Relaxed structures: AgAlS2

In AgAlS2, one Al atom in 9 was replaced by Sb, Pt or Bi. All runs used one cell of 36 atoms, in which the atoms and the lattice relaxed.

Sb substituting for Al in AgAlS2 (P3m1), 1 in 9, relaxed in r2SCAN:
{"group": "R3m", "cell": {"a": 10.718, "c": 20.509}, "sites": [["Ag", "9b", 0.0976, 0.1952, 0.5569], ["Ag", "9b", 0.0986, 0.1972, 0.2202], ["Ag", "9b", 0.1003, 0.2005, 0.8897], ["Al", "3a", 0, 0, 0.0417], ["Al", "3a", 0, 0, 0.379], ["Al", "18c", 0.0055, 0.3356, 0.0428], ["S", "9b", 0.0902, 0.5451, 0.4396], ["S", "9b", 0.1105, 0.221, 0.1024], ["S", "9b", 0.1105, 0.5553, 0.105], ["S", "9b", 0.209, 0.4181, 0.3034], ["S", "9b", 0.2218, 0.4435, 0.6414], ["S", "9b", 0.2221, 0.1111, 0.3106], ["Sb", "3a", 0, 0, 0.7103]]}

Sb substituting for Al in AgAlS2 (P3m1), 1 in 9, relaxed in PBEsol:
{"group": "R3m", "cell": {"a": 10.654, "c": 20.19}, "sites": [["Ag", "9b", 0.0958, 0.1916, 0.221], ["Ag", "9b", 0.0961, 0.1922, 0.558], ["Ag", "9b", 0.0986, 0.1973, 0.8903], ["Al", "3a", 0, 0, 0.0413], ["Al", "3a", 0, 0, 0.3788], ["Al", "18c", 0.005, 0.3356, 0.0429], ["S", "9b", 0.0908, 0.5454, 0.4405], ["S", "9b", 0.1104, 0.2208, 0.1032], ["S", "9b", 0.1106, 0.5553, 0.106], ["S", "9b", 0.2082, 0.4164, 0.3013], ["S", "9b", 0.2211, 0.4422, 0.64], ["S", "9b", 0.2218, 0.4436, 0.9757], ["Sb", "3a", 0, 0, 0.7089]]}

Sb substituting for Al in AgAlS2 (P3m1), 1 in 9, relaxed in r2SCAN+rVV10:
{"group": "R3m", "cell": {"a": 10.668, "c": 20.44}, "sites": [["Ag", "9b", 0.0981, 0.1961, 0.557], ["Ag", "9b", 0.0981, 0.1961, 0.2202], ["Ag", "9b", 0.1014, 0.2028, 0.89], ["Al", "3a", 0, 0, 0.0415], ["Al", "3a", 0, 0, 0.3791], ["Al", "18c", 0.0052, 0.3355, 0.0427], ["S", "9b", 0.0903, 0.5452, 0.44], ["S", "9b", 0.1104, 0.5552, 0.1053], ["S", "9b", 0.1105, 0.2211, 0.1025], ["S", "9b", 0.209, 0.418, 0.303], ["S", "9b", 0.2216, 0.4431, 0.6411], ["S", "9b", 0.2222, 0.4444, 0.9769], ["Sb", "3a", 0, 0, 0.7103]]}

Pt substituting for Al in AgAlS2 (P3m1), 1 in 9, spin-polarized, relaxed in r2SCAN:
{"group": "R3m", "cell": {"a": 10.566, "c": 20.58}, "sites": [["Ag", "9b", 0.0886, 0.5443, 0.2213], ["Ag", "9b", 0.1049, 0.2099, 0.8872], ["Ag", "9b", 0.1106, 0.2212, 0.222], ["Al", "3a", 0, 0, 0.0453], ["Al", "3a", 0, 0, 0.3768], ["Al", "18c", 0.0007, 0.3318, 0.3767], ["Pt", "3a", 0, 0, 0.7073], ["S", "9b", 0.1089, 0.5544, 0.4361], ["S", "9b", 0.1104, 0.5552, 0.7707], ["S", "9b", 0.1105, 0.221, 0.4376], ["S", "9b", 0.2206, 0.4412, 0.3087], ["S", "9b", 0.2209, 0.1104, 0.9764], ["S", "9b", 0.2218, 0.1109, 0.3085]]}

Pt substituting for Al in AgAlS2 (P3m1), 1 in 9, spin-polarized, relaxed in PBEsol:
{"group": "R3m", "cell": {"a": 10.49, "c": 20.321}, "sites": [["Ag", "9b", 0.0757, 0.5379, 0.2212], ["Ag", "9b", 0.1007, 0.2013, 0.8873], ["Ag", "9b", 0.1076, 0.2152, 0.2231], ["Al", "3a", 0, 0, 0.0477], ["Al", "3a", 0, 0, 0.3765], ["Al", "18c", 0.0013, 0.3366, 0.0431], ["Pt", "3a", 0, 0, 0.7061], ["S", "9b", 0.1087, 0.5543, 0.7721], ["S", "9b", 0.1104, 0.2207, 0.4386], ["S", "9b", 0.111, 0.5555, 0.4363], ["S", "9b", 0.2196, 0.1098, 0.9767], ["S", "9b", 0.2213, 0.4426, 0.3065], ["S", "9b", 0.2222, 0.4444, 0.9736]]}

Pt substituting for Al in AgAlS2 (P3m1), 1 in 9, spin-polarized, relaxed in r2SCAN+rVV10:
{"group": "R3m", "cell": {"a": 10.516, "c": 20.512}, "sites": [["Ag", "9b", 0.0959, 0.5479, 0.2216], ["Ag", "9b", 0.1065, 0.213, 0.8875], ["Ag", "9b", 0.1102, 0.2205, 0.2219], ["Al", "3a", 0, 0, 0.0445], ["Al", "3a", 0, 0, 0.3768], ["Al", "18c", 0.0003, 0.332, 0.3767], ["Pt", "3a", 0, 0, 0.7078], ["S", "9b", 0.1086, 0.5543, 0.4366], ["S", "9b", 0.1106, 0.2212, 0.4377], ["S", "9b", 0.1107, 0.5554, 0.7709], ["S", "9b", 0.2208, 0.4415, 0.3085], ["S", "9b", 0.2212, 0.1106, 0.9758], ["S", "9b", 0.2219, 0.111, 0.3081]]}

Bi substituting for Al in AgAlS2 (P3m1), 1 in 9, relaxed in r2SCAN:
{"group": "R3m", "cell": {"a": 10.764, "c": 20.487}, "sites": [["Ag", "9b", 0.097, 0.194, 0.22], ["Ag", "9b", 0.0978, 0.1956, 0.5571], ["Ag", "9b", 0.099, 0.198, 0.8896], ["Al", "3a", 0, 0, 0.0414], ["Al", "3a", 0, 0, 0.3792], ["Al", "18c", 0.0063, 0.3355, 0.0428], ["Bi", "3a", 0, 0, 0.7111], ["S", "9b", 0.0823, 0.5411, 0.4405], ["S", "9b", 0.1104, 0.5552, 0.105], ["S", "9b", 0.1105, 0.221, 0.102], ["S", "9b", 0.2079, 0.4157, 0.3028], ["S", "9b", 0.2217, 0.1108, 0.3107], ["S", "9b", 0.2218, 0.4437, 0.641]]}

Bi substituting for Al in AgAlS2 (P3m1), 1 in 9, relaxed in PBEsol:
{"group": "R3m", "cell": {"a": 10.701, "c": 20.162}, "sites": [["Ag", "9b", 0.0947, 0.1894, 0.2208], ["Ag", "9b", 0.0959, 0.1918, 0.5583], ["Ag", "9b", 0.0967, 0.1934, 0.8901], ["Al", "3a", 0, 0, 0.0411], ["Al", "3a", 0, 0, 0.379], ["Al", "18c", 0.0059, 0.3357, 0.0429], ["Bi", "3a", 0, 0, 0.71], ["S", "9b", 0.0826, 0.5413, 0.4413], ["S", "9b", 0.1104, 0.5552, 0.1061], ["S", "9b", 0.1104, 0.2208, 0.1029], ["S", "9b", 0.2068, 0.4135, 0.3006], ["S", "9b", 0.2211, 0.4423, 0.6397], ["S", "9b", 0.2221, 0.4443, 0.9759]]}

Bi substituting for Al in AgAlS2 (P3m1), 1 in 9, relaxed in r2SCAN+rVV10:
{"group": "R3m", "cell": {"a": 10.713, "c": 20.419}, "sites": [["Ag", "9b", 0.0969, 0.1938, 0.2199], ["Ag", "9b", 0.0983, 0.1966, 0.5572], ["Ag", "9b", 0.0998, 0.1996, 0.8899], ["Al", "3a", 0, 0, 0.0414], ["Al", "3a", 0, 0, 0.3792], ["Al", "18c", 0.006, 0.3355, 0.0428], ["Bi", "3a", 0, 0, 0.7112], ["S", "9b", 0.0821, 0.5411, 0.4409], ["S", "9b", 0.1102, 0.5551, 0.1053], ["S", "9b", 0.1105, 0.2211, 0.1021], ["S", "9b", 0.2079, 0.4157, 0.3024], ["S", "9b", 0.2216, 0.4432, 0.6407], ["S", "9b", 0.2218, 0.1109, 0.3103]]}
